Relaxed structures: InAlO3

In InAlO3, one Al atom in 8 was replaced by Si, Ga or Sn. All runs used one cell of 40 atoms, in which the atoms and the lattice relaxed.

Si substituting for Al in InAlO3 (R3c), 1 in 8, relaxed in PBEsol (VASP):
{"group": "R3", "cell": {"a": 10.319, "c": 13.239}, "sites": [["Al", "3a", 0, 0, 0.1488], ["Al", "9b", 0.1667, 0.3362, 0.481], ["Al", "9b", 0.1668, 0.3345, 0.9817], ["In", "3a", 0, 0, 0.3715], ["In", "3a", 0, 0, 0.8803], ["In", "9b", 0.1664, 0.8308, 0.7065], ["In", "9b", 0.1664, 0.3336, 0.2051], ["O", "9b", 0.0298, 0.8693, 0.5818], ["O", "9b", 0.0363, 0.1717, 0.0742], ["O", "9b", 0.037, 0.671, 0.0775], ["O", "9b", 0.037, 0.3643, 0.574], ["O", "9b", 0.1346, 0.6739, 0.5756], ["O", "9b", 0.1349, 0.465, 0.0754], ["O", "9b", 0.1532, 0.0256, 0.741], ["O", "9b", 0.1617, 0.1315, 0.2418], ["Si", "3a", 0, 0, 0.6528]]}

Ga substituting for Al in InAlO3 (R3c), 1 in 8, relaxed in PBEsol (VASP):
{"group": "R3", "cell": {"a": 10.331, "c": 13.403}, "sites": [["Al", "3a", 0, 0, 0.1491], ["Al", "9b", 0.0003, 0.5004, 0.1492], ["Al", "9b", 0.1667, 0.3334, 0.9824], ["Ga", "3a", 0, 0, 0.6471], ["In", "3a", 0, 0, 0.3692], ["In", "3a", 0, 0, 0.8692], ["In", "9b", 0.0022, 0.5006, 0.869], ["In", "9b", 0.1671, 0.8321, 0.703], ["O", "9b", 0.0329, 0.3603, 0.5781], ["O", "9b", 0.0333, 0.8557, 0.5759], ["O", "9b", 0.0334, 0.672, 0.0764], ["O", "9b", 0.0341, 0.172, 0.077], ["O", "9b", 0.1389, 0.6714, 0.577], ["O", "9b", 0.1395, 0.467, 0.0775], ["O", "9b", 0.1613, 0.1322, 0.2433], ["O", "9b", 0.1635, 0.0261, 0.7462]]}

Sn substituting for Al in InAlO3 (R3c), 1 in 8, relaxed in PBEsol (VASP):
{"group": "R3", "cell": {"a": 10.428, "c": 13.497}, "sites": [["Al", "3a", 0, 0, 0.1493], ["Al", "9b", 0.0001, 0.5002, 0.1486], ["Al", "9b", 0.1674, 0.3354, 0.9812], ["In", "3a", 0, 0, 0.3684], ["In", "3a", 0, 0, 0.8787], ["In", "9b", 0.0068, 0.502, 0.8671], ["In", "9b", 0.1699, 0.8267, 0.7041], ["O", "9b", 0.0324, 0.8489, 0.575], ["O", "9b", 0.0335, 0.3594, 0.5793], ["O", "9b", 0.0337, 0.6703, 0.075], ["O", "9b", 0.038, 0.1711, 0.0755], ["O", "9b", 0.1375, 0.6706, 0.5764], ["O", "9b", 0.1394, 0.4665, 0.0781], ["O", "9b", 0.1615, 0.1293, 0.2417], ["O", "9b", 0.1636, 0.0208, 0.7495], ["Sn", "3a", 0, 0, 0.6492]]}
